Relaxed structures: MoSTe

In MoSTe, one Te atom in 8 was replaced by Br, Sb or Bi. All runs used one cell of 24 atoms, in which the atoms and the lattice relaxed.

MoSTe (P-6m2), relaxed in r2SCAN+D3(BJ) (our DFT code):
{"group": "P-6m2", "cell": {"a": 3.338, "c": 13.239}, "sites": [["Mo", "1a", 0, 0, 0], ["Mo", "1d", "1/3", "2/3", 0.5], ["S", "2h", "1/3", "2/3", 0.1136], ["Te", "2g", 0, 0, 0.3585]]}

MoSTe (P-6m2), relaxed in rVV10 (our DFT code):
{"group": "P-6m2", "cell": {"a": 3.394, "c": 13.343}, "sites": [["Mo", "1a", 0, 0, 0], ["Mo", "1d", "1/3", "2/3", 0.5], ["S", "2h", "1/3", "2/3", 0.1141], ["Te", "2g", 0, 0, 0.357]]}

MoSTe (P-6m2), relaxed in BEEF-vdW (VASP):
{"group": "P-6m2", "cell": {"a": 3.368, "c": 13.915}, "sites": [["Mo", "1a", 0, 0, 0], ["Mo", "1d", "1/3", "2/3", 0.5], ["S", "2h", "1/3", "2/3", 0.1086], ["Te", "2g", 0, 0, 0.3638]]}

MoSTe (P-6m2), relaxed in sX-LDA (VASP):
{"group": "P-6m2", "cell": {"a": 3.298, "c": 13.206}, "sites": [["Mo", "1a", 0, 0, 0], ["Mo", "1d", "1/3", "2/3", 0.5], ["S", "2h", "1/3", "2/3", 0.1129], ["Te", "2g", 0, 0, 0.3597]]}

MoSTe (P-6m2), relaxed in HSE06+D3(BJ) (VASP):
{"group": "P-6m2", "cell": {"a": 3.263, "c": 12.655}, "sites": [["Mo", "1a", 0, 0, 0], ["Mo", "1d", "1/3", "2/3", 0.5], ["S", "2h", "1/3", "2/3", 0.1187], ["Te", "2g", 0, 0, 0.3524]]}

Br substituting for Te in MoSTe (P-6m2), 1 in 8, spin-polarized, relaxed in r2SCAN+D3(BJ) (our DFT code):
{"group": "P3m1", "cell": {"a": 6.663, "c": 13.126}, "sites": [["Br", "1a", 0, 0, 0.3647], ["Mo", "1a", 0, 0, 0.0006], ["Mo", "1c", "2/3", "1/3", 0.4987], ["Mo", "3d", 0.1637, 0.3275, 0.4981], ["Mo", "3d", 0.5, 0.0001, 0.0009], ["S", "1c", "2/3", "1/3", 0.1149], ["S", "1c", "2/3", "1/3", 0.8865], ["S", "3d", 0.1663, 0.3326, 0.115], ["S", "3d", 0.1668, 0.3336, 0.8867], ["Te", "1a", 0, 0, 0.6453], ["Te", "3d", 0.0028, 0.5014, 0.6407], ["Te", "3d", 0.5002, 0.0003, 0.3551]]}

Br substituting for Te in MoSTe (P-6m2), 1 in 8, spin-polarized, relaxed in rVV10 (our DFT code):
{"group": "P3m1", "cell": {"a": 6.774, "c": 13.235}, "sites": [["Br", "1a", 0, 0, 0.3629], ["Mo", "1a", 0, 0, 0.0006], ["Mo", "1c", "2/3", "1/3", 0.4987], ["Mo", "3d", 0.1636, 0.3273, 0.4982], ["Mo", "3d", 0.5, 0, 0.0009], ["S", "1c", "2/3", "1/3", 0.1155], ["S", "1c", "2/3", "1/3", 0.886], ["S", "3d", 0.1663, 0.3326, 0.1156], ["S", "3d", 0.1668, 0.3336, 0.8861], ["Te", "1a", 0, 0, 0.6468], ["Te", "3d", 0.0026, 0.5013, 0.642], ["Te", "3d", 0.5001, 0.0002, 0.3537]]}

Br substituting for Te in MoSTe (P-6m2), 1 in 8, spin-polarized, relaxed in BEEF-vdW (VASP) (doubtful: this method may have relaxed the cell to another structure than the given one):
{"group": "P3m1", "cell": {"a": 6.711, "c": 14.029}, "sites": [["Br", "1a", 0, 0, 0.3576], ["Mo", "1a", 0, 0, 0.0001], ["Mo", "1c", "2/3", "1/3", 0.4994], ["Mo", "3d", 0.1494, 0.2988, 0.4997], ["Mo", "3d", 0.5001, 0.0002, 0.0003], ["S", "1c", "2/3", "1/3", 0.1083], ["S", "1c", "2/3", "1/3", 0.8921], ["S", "3d", 0.1666, 0.3332, 0.1082], ["S", "3d", 0.1668, 0.3337, 0.8924], ["Te", "1a", 0, 0, 0.6499], ["Te", "3d", 0.004, 0.502, 0.3668], ["Te", "3d", 0.0074, 0.5037, 0.6303]]}

Sb substituting for Te in MoSTe (P-6m2), 1 in 8, relaxed in r2SCAN+D3(BJ) (our DFT code):
{"group": "P3m1", "cell": {"a": 6.615, "c": 13.366}, "sites": [["Mo", "1a", 0, 0, 0.9999], ["Mo", "1c", "2/3", "1/3", 0.5002], ["Mo", "3d", 0, 0.5, 0.9997], ["Mo", "3d", 0.165, 0.33, 0.5013], ["S", "1c", "2/3", "1/3", 0.1131], ["S", "1c", "2/3", "1/3", 0.8866], ["S", "3d", 0.1666, 0.3333, 0.8866], ["S", "3d", 0.1667, 0.3335, 0.1131], ["Sb", "1a", 0, 0, 0.3508], ["Te", "1a", 0, 0, 0.6433], ["Te", "3d", 0.0004, 0.5002, 0.3586], ["Te", "3d", 0.0006, 0.5003, 0.6426]]}

Sb substituting for Te in MoSTe (P-6m2), 1 in 8, relaxed in rVV10 (our DFT code):
{"group": "P3m1", "cell": {"a": 6.73, "c": 13.474}, "sites": [["Mo", "1a", 0, 0, 0.9998], ["Mo", "1c", "2/3", "1/3", 0.5003], ["Mo", "3d", 0, 0.5, 0.9997], ["Mo", "3d", 0.1649, 0.3298, 0.5014], ["S", "1c", "2/3", "1/3", 0.1136], ["S", "1c", "2/3", "1/3", 0.886], ["S", "3d", 0.1666, 0.3333, 0.886], ["S", "3d", 0.1667, 0.3335, 0.1136], ["Sb", "1a", 0, 0, 0.349], ["Te", "1a", 0, 0, 0.6448], ["Te", "3d", 0.0004, 0.5002, 0.3573], ["Te", "3d", 0.0006, 0.5003, 0.6441]]}

Sb substituting for Te in MoSTe (P-6m2), 1 in 8, relaxed in BEEF-vdW (VASP):
{"group": "P3m1", "cell": {"a": 6.677, "c": 14.035}, "sites": [["Mo", "1a", 0, 0, 0], ["Mo", "1c", "2/3", "1/3", 0.5003], ["Mo", "3d", 0, 0.5, 0.9998], ["Mo", "3d", 0.1652, 0.3305, 0.5013], ["S", "1c", "2/3", "1/3", 0.1082], ["S", "1c", "2/3", "1/3", 0.8914], ["S", "3d", 0.1666, 0.3332, 0.8915], ["S", "3d", 0.1667, 0.3335, 0.1083], ["Sb", "1a", 0, 0, 0.3558], ["Te", "1a", 0, 0, 0.6379], ["Te", "3d", 0.0003, 0.5002, 0.3637], ["Te", "3d", 0.0006, 0.5003, 0.6376]]}

Sb substituting for Te in MoSTe (P-6m2), 1 in 8, relaxed in HSE06+D3(BJ) (VASP):
{"group": "P3m1", "cell": {"a": 6.468, "c": 12.768}, "sites": [["Mo", "1a", 0, 0, 0.9999], ["Mo", "1c", "2/3", "1/3", 0.5002], ["Mo", "3d", 0, 0.5, 0.9998], ["Mo", "3d", 0.1654, 0.3308, 0.5012], ["S", "1c", "2/3", "1/3", 0.1183], ["S", "1c", "2/3", "1/3", 0.8816], ["S", "3d", 0.1667, 0.3333, 0.8816], ["S", "3d", 0.1667, 0.3334, 0.1183], ["Sb", "1a", 0, 0, 0.3446], ["Te", "1a", 0, 0, 0.6493], ["Te", "3d", 0.0005, 0.5003, 0.3522], ["Te", "3d", 0.0006, 0.5003, 0.6489]]}

Bi substituting for Te in MoSTe (P-6m2), 1 in 8, relaxed in r2SCAN+D3(BJ) (our DFT code):
{"group": "P3m1", "cell": {"a": 6.633, "c": 13.39}, "sites": [["Bi", "1a", 0, 0, 0.3425], ["Mo", "1a", 0, 0, 0.9994], ["Mo", "1c", "2/3", "1/3", 0.5014], ["Mo", "3d", 0.165, 0.33, 0.5029], ["Mo", "3d", 0.5001, 0.0001, 0.9993], ["S", "1c", "2/3", "1/3", 0.1122], ["S", "1c", "2/3", "1/3", 0.8867], ["S", "3d", 0.1666, 0.3333, 0.8867], ["S", "3d", 0.1669, 0.3338, 0.1121], ["Te", "1a", 0, 0, 0.6439], ["Te", "3d", 0.0001, 0.5, 0.3606], ["Te", "3d", 0.001, 0.5005, 0.6432]]}

Bi substituting for Te in MoSTe (P-6m2), 1 in 8, relaxed in rVV10 (our DFT code):
{"group": "P3m1", "cell": {"a": 6.748, "c": 13.495}, "sites": [["Bi", "1a", 0, 0, 0.3401], ["Mo", "1a", 0, 0, 0.9994], ["Mo", "1c", "2/3", "1/3", 0.5014], ["Mo", "3d", 0.1646, 0.3292, 0.503], ["Mo", "3d", 0.5001, 0.0002, 0.9993], ["S", "1c", "2/3", "1/3", 0.1128], ["S", "1c", "2/3", "1/3", 0.8861], ["S", "3d", 0.1666, 0.3333, 0.8861], ["S", "3d", 0.1669, 0.3338, 0.1125], ["Te", "1a", 0, 0, 0.6457], ["Te", "3d", 0, 0.5, 0.3593], ["Te", "3d", 0.001, 0.5005, 0.6446]]}

Bi substituting for Te in MoSTe (P-6m2), 1 in 8, relaxed in BEEF-vdW (VASP):
{"group": "P3m1", "cell": {"a": 6.698, "c": 14.058}, "sites": [["Bi", "1a", 0, 0, 0.3466], ["Mo", "1a", 0, 0, 0.9994], ["Mo", "1c", "2/3", "1/3", 0.5016], ["Mo", "3d", 0.1646, 0.3291, 0.503], ["Mo", "3d", 0.5001, 0.0001, 0.9992], ["S", "1c", "2/3", "1/3", 0.1073], ["S", "1c", "2/3", "1/3", 0.8913], ["S", "3d", 0.1666, 0.3333, 0.8914], ["S", "3d", 0.1668, 0.3336, 0.1072], ["Te", "1a", 0, 0, 0.6392], ["Te", "3d", 0.0011, 0.5005, 0.638], ["Te", "3d", 0.5001, 0.0001, 0.3661]]}

Bi substituting for Te in MoSTe (P-6m2), 1 in 8, relaxed in HSE06+D3(BJ) (VASP):
{"group": "P3m1", "cell": {"a": 6.482, "c": 12.803}, "sites": [["Bi", "1a", 0, 0, 0.3372], ["Mo", "1a", 0, 0, 0.9993], ["Mo", "1c", "2/3", "1/3", 0.5017], ["Mo", "3d", 0.1656, 0.3312, 0.503], ["Mo", "3d", 0.5001, 0.0002, 0.9991], ["S", "1c", "2/3", "1/3", 0.1173], ["S", "1c", "2/3", "1/3", 0.8813], ["S", "3d", 0.1666, 0.3333, 0.8814], ["S", "3d", 0.1671, 0.3342, 0.117], ["Te", "1a", 0, 0, 0.6497], ["Te", "3d", 0.0005, 0.5002, 0.3544], ["Te", "3d", 0.001, 0.5005, 0.6496]]}
